Relaxed structures: Ru2Ir3Zn

The amount of Mn in Ru2Ir3Zn was varied, by putting it in place of one Ru atom in cells of 54, 24 and 12 atoms. In each cell the atoms and the lattice relaxed.

Ru2Ir3Zn (P4/mmm), relaxed in PBEsol:
{"group": "P4/mmm", "cell": {"a": 2.699, "c": 11.281}, "sites": [["Ir", "1c", 0.5, 0.5, 0], ["Ir", "2h", 0.5, 0.5, 0.3297], ["Ru", "2g", 0, 0, 0.1704], ["Zn", "1b", 0, 0, 0.5]]}

Mn substituting for Ru in Ru2Ir3Zn (P4/mmm), 5.56% Mn, spin-polarized, relaxed in PBEsol:
{"group": "P4mm", "cell": {"a": 8.094, "c": 11.264}, "sites": [["Ir", "1b", 0.5, 0.5, 0.3306], ["Ir", "1b", 0.5, 0.5, 0.6707], ["Ir", "1b", 0.5, 0.5, 0.9998], ["Ir", "4d", 0.165, 0.165, 0.3272], ["Ir", "4d", 0.1657, 0.1657, 0.0018], ["Ir", "4d", 0.1665, 0.1665, 0.6702], ["Ir", "4f", 0.1665, 0.5, 0.6699], ["Ir", "4f", 0.1666, 0.5, 0.3308], ["Ir", "4f", 0.1669, 0.5, 0.9997], ["Mn", "1a", 0, 0, 0.171], ["Ru", "1a", 0, 0, 0.8307], ["Ru", "4d", 0.3329, 0.3329, 0.8299], ["Ru", "4d", 0.3333, 0.3333, 0.1707], ["Ru", "4e", 0, 0.3336, 0.8299], ["Ru", "4e", 0, 0.3353, 0.17], ["Zn", "1a", 0, 0, 0.4993], ["Zn", "4d", 0.3327, 0.3327, 0.4998], ["Zn", "4e", 0, 0.3324, 0.4996]]}

Mn substituting for Ru in Ru2Ir3Zn (P4/mmm), 12.5% Mn, spin-polarized, relaxed in PBEsol:
{"group": "I4mm", "cell": {"a": 5.393, "c": 22.479}, "sites": [["Ir", "8c", 0.2479, 0.2479, 0.1642], ["Ir", "8c", 0.2488, 0.2488, 0.0006], ["Ir", "8c", 0.25, 0.25, 0.335], ["Mn", "2a", 0, 0, 0.0861], ["Ru", "2a", 0, 0, 0.4155], ["Ru", "2a", 0, 0, 0.5855], ["Ru", "2a", 0, 0, 0.9154], ["Ru", "4b", 0, 0.5, 0.0848], ["Ru", "4b", 0, 0.5, 0.415], ["Zn", "2a", 0, 0, 0.25], ["Zn", "2a", 0, 0, 0.7492], ["Zn", "4b", 0, 0.5, 0.2497]]}

Mn substituting for Ru in Ru2Ir3Zn (P4/mmm), 25% Mn, spin-polarized, relaxed in PBEsol:
12
Lattice="-2.6916 2.6916 0 -2.6916 -2.6916 0 2.6916 0 11.1998" pbc="T T T"
Ir -1.346 -1.346 0.03
Ir -1.346 1.346 0.03
Ru -2.692 0 1.896
Mn 0 0 1.938
Ir -1.346 -1.346 3.66
Ir -1.346 1.346 3.66
Zn -2.692 0 5.586
Zn 0 0 5.577
Ir -1.346 -1.346 7.502
Ir -1.346 1.346 7.502
Ru -2.692 0 9.322
Ru 0 0 9.296
